Relaxed structures: Ta2Nb2CuAgAl10

One point defect at a time was put into Ta2Nb2CuAgAl10: Nb vacancy; Al-on-Nb antisite. The perfect cell has 32 atoms. Its lattice was held, and the atoms relaxed.

A neutral Nb vacancy in Ta2Nb2CuAgAl10 (I4/mmm), 32-atom cell, relaxed in PBE (VASP):
{"group": "Amm2", "cell": {"a": 7.753, "b": 7.753, "c": 17.288}, "sites": [["Ag", "2a", 0, 0, 0.2128], ["Ag", "2b", 0.5, 0, 0.7594], ["Al", "4c", 0.2582, 0, 0.8718], ["Al", "4c", 0.26, 0, 0.3715], ["Al", "4c", 0.2636, 0, 0.6276], ["Al", "4c", 0.2784, 0, 0.1295], ["Al", "4d", 0, 0.2101, 0.6326], ["Al", "4d", 0, 0.2247, 0.3678], ["Al", "4e", 0.5, 0.2433, 0.373], ["Al", "4e", 0.5, 0.2439, 0.6282], ["Al", "8f", 0.2416, 0.2419, 0], ["Cu", "2a", 0, 0, 0.7766], ["Cu", "2b", 0.5, 0, 0.2451], ["Nb", "2a", 0, 0, 0.4996], ["Nb", "2b", 0.5, 0, 0.0001], ["Nb", "2b", 0.5, 0, 0.5], ["Ta", "8f", 0.2457, 0.2488, 0.2504]]}

A neutral Al-on-Nb antisite in Ta2Nb2CuAgAl10 (I4/mmm), 32-atom cell, relaxed in PBE (VASP):
32
Lattice="5.4823 -5.4823 0 -5.4823 -5.4823 0 -2.7412 2.7412 -8.6438" pbc="T T T"
Nb 0 -5.482 -8.64
Nb 0 0 -8.636
Al -1.354 -6.837 -6.452
Al 1.354 -4.128 -6.452
Al -4.072 -4.072 -6.409
Al -1.399 -4.083 -6.438
Al -4.083 -1.399 -6.438
Al -1.41 -1.41 -6.409
Al 1.285 -1.285 -6.398
Al -1.285 1.285 -6.398
Cu 2.741 -2.741 -4.664
Ag 0 -5.482 -4.498
Ta -2.762 -5.503 -4.33
Ta -5.503 -2.762 -4.33
Ta 0.02 -2.721 -4.33
Ta -2.721 0.02 -4.33
Cu -2.741 -2.741 -4.176
Ag 0 0 -3.86
Al -1.322 -6.804 -2.228
Al 1.358 -6.84 -2.23
Al 1.322 -4.16 -2.228
Al -1.358 -4.125 -2.23
Al -4.023 -4.023 -2.203
Al 3.974 -3.974 -2.239
Al -1.459 -1.459 -2.203
Al 1.509 -1.509 -2.239
Al 0.001 -8.196 -0.001
Al -2.714 -5.481 -0.001
Nb 0 -5.482 -0.005
Al 2.714 -5.484 -0.001
Al -0.001 -2.768 -0.001
Al 0 0 -0.016
